Crystal record: TaTi2Fe3Co3Si3 (Imm2)

TaTi2Fe3Co3Si3 was derived from TiFeCoSi (F-43m) by replacing 33.3% of the Ti by Ta in an ordered pattern.

Our DFT code relaxed the cell in r2SCAN, with our DFT code's soft PAW datasets, plane waves to 500 eV, Gaussian smearing of 0.1 eV. A copy was also relaxed with PBEsol (our DFT code).

Computing times, on virtual CPUs of a shared AMD EPYC server
Method | k-points | One run
r2SCAN (our DFT code) | 8×8×8 | 3.5 min on 2 CPUs
PBEsol (our DFT code) | 8×8×8 | 4.2 min on 1 CPU
TM (VASP) | 8×8×8 | not given
r2SCAN (our DFT code, second run) | 8×8×8 | 1.9 min on 2 CPUs
PBEsol+DMFT (w2dynamics) | 8×8×8 | not given
One run is the wall time to compute the 12-atom cell from scratch, at fixed geometry with those k-points, plus any analysis of its bands, orbitals and charges, which differs between methods. DMFT's k-points and times are for primitive cells, which can have fewer atoms, and one run covers its bands and all the iterations of its loop.

r2SCAN tends to overstate a metal's moments. Bulk TaTi2Fe3Co3Si3 was computed with parallel spins. At its relaxed geometry under PBEsol, one antiparallel start ends about 25 meV per magnetic atom higher, and no other order was tried.

The crystal is orthorhombic (Imm2). Its primitive cell in POSCAR format:
TaTi2Fe3Co3Si3
1.0
-2.0274 -2.0274 2.8672
4.0565 -4.0565 0
4.0553 -0.0012 5.734
Si Ta Ti Fe Co
3 1 2 3 3
Direct
0 0.4996 0
0.3319 0.832 0.3363
0.6681 0.1683 0.6637
0 0.9999 0
0.3328 0.3328 0.3344
0.6672 0.6672 0.6656
0.5 0.7482 0
0.8326 0.0834 0.3349
0.1674 0.4182 0.6651
0.5 0.2543 0
0.8321 0.5801 0.3358
0.1679 0.9159 0.6642

Formation energy (eV/atom): r2SCAN gives −0.497, PBEsol gives −0.647
Spin moment per atom (μB): r2SCAN gives 0.33, PBEsol gives 0.33
Volume per atom (Å³): r2SCAN gives 11.79, PBEsol gives 11.63
Bulk modulus (GPa): PBEsol gives 242

It has no band gap in r2SCAN. The hybrid HSE06 in our DFT code has no result, as its electronic state failed the program's own checks. The hybrid HISS in our DFT code has no result, as its electronic state failed the program's own checks. Dynamical mean-field theory (PBEsol+DMFT in w2dynamics; U = 7.3 eV and J = 0.88 eV on Co d; U = 6.6 eV and J = 0.82 eV on Fe d; U = 3.7 eV and J = 0.57 eV on Ti d) describes the paramagnet at 600 K. Such results depend on U and J. The paramagnet is a metal whose quasiparticles are damped, so its mass enhancement is rough. It has a mass enhancement of 1.9 and no large unscreened d moment.

At 0 K, r2SCAN finds no imaginary vibration at the zone centre. Its r2SCAN energy of mixing from TiFeCoSi and TaFeCoSi in the F-43m structure is +4 meV/atom.